Relaxed structures: WSi2

In WSi2, one W atom in 9 was replaced by V or Mo. All runs used one cell of 27 atoms, in which the atoms and the lattice relaxed.

Mo substituting for W in WSi2 (P6222), 1 in 9, relaxed in r2SCAN (VASP):
27
Lattice="0.0007 7.9362 0 6.8733 -3.9675 0 -4.5824 -0.0004 -6.6074" pbc="T T T"
Mo 1.146 -1.983 -5.506
Si -1.122 -0.648 -5.508
Si -3.46 0.648 -5.508
Si 1.123 0.648 -5.504
W -1.145 1.982 -5.507
Si -3.414 3.319 -5.506
Si 1.169 3.321 -5.504
Si -1.168 4.616 -5.506
W -3.438 5.953 -5.505
Si 0.003 -1.303 -3.306
W -2.291 0 -3.305
W 2.291 -0.002 -3.303
Si 0 1.296 -3.304
Si -2.291 2.669 -3.305
Si 2.291 2.672 -3.304
W 0 3.97 -3.305
Si -2.289 5.266 -3.304
Si 2.289 5.271 -3.306
Si 5.747 -3.314 -1.099
W 3.438 -1.985 -1.1
Si 5.709 -0.654 -1.099
Si 1.122 -0.648 -1.101
Si 3.46 0.648 -1.101
W 1.144 1.985 -1.102
W 5.728 1.985 -1.1
Si 3.417 3.321 -1.101
Si 1.167 4.617 -1.1

Mo substituting for W in WSi2 (P6222), 1 in 9, relaxed in PBEsol (GPAW):
27
Lattice="0.0014 7.9373 -0.0001 6.8746 -3.9675 0.0001 -4.5836 -0.0007 -6.6038" pbc="T T T"
Mo 1.146 -1.984 -5.503
Si -1.124 -0.651 -5.505
Si -3.459 0.65 -5.505
Si 1.125 0.648 -5.501
W -1.145 1.982 -5.504
Si -3.418 3.318 -5.503
Si 1.167 3.321 -5.501
Si -1.165 4.619 -5.503
W -3.438 5.954 -5.502
Si 0.003 -1.305 -3.306
W -2.292 0 -3.302
W 2.292 -0.001 -3.3
Si -0.001 1.298 -3.303
Si -2.291 2.668 -3.303
Si 2.292 2.671 -3.302
W 0 3.97 -3.301
Si -2.289 5.269 -3.303
Si 2.288 5.274 -3.306
Si 5.746 -3.312 -1.097
W 3.438 -1.985 -1.101
Si 5.712 -0.655 -1.097
Si 1.124 -0.649 -1.1
Si 3.459 0.65 -1.1
W 1.145 1.985 -1.102
W 5.73 1.986 -1.1
Si 3.419 3.32 -1.1
Si 1.166 4.619 -1.099
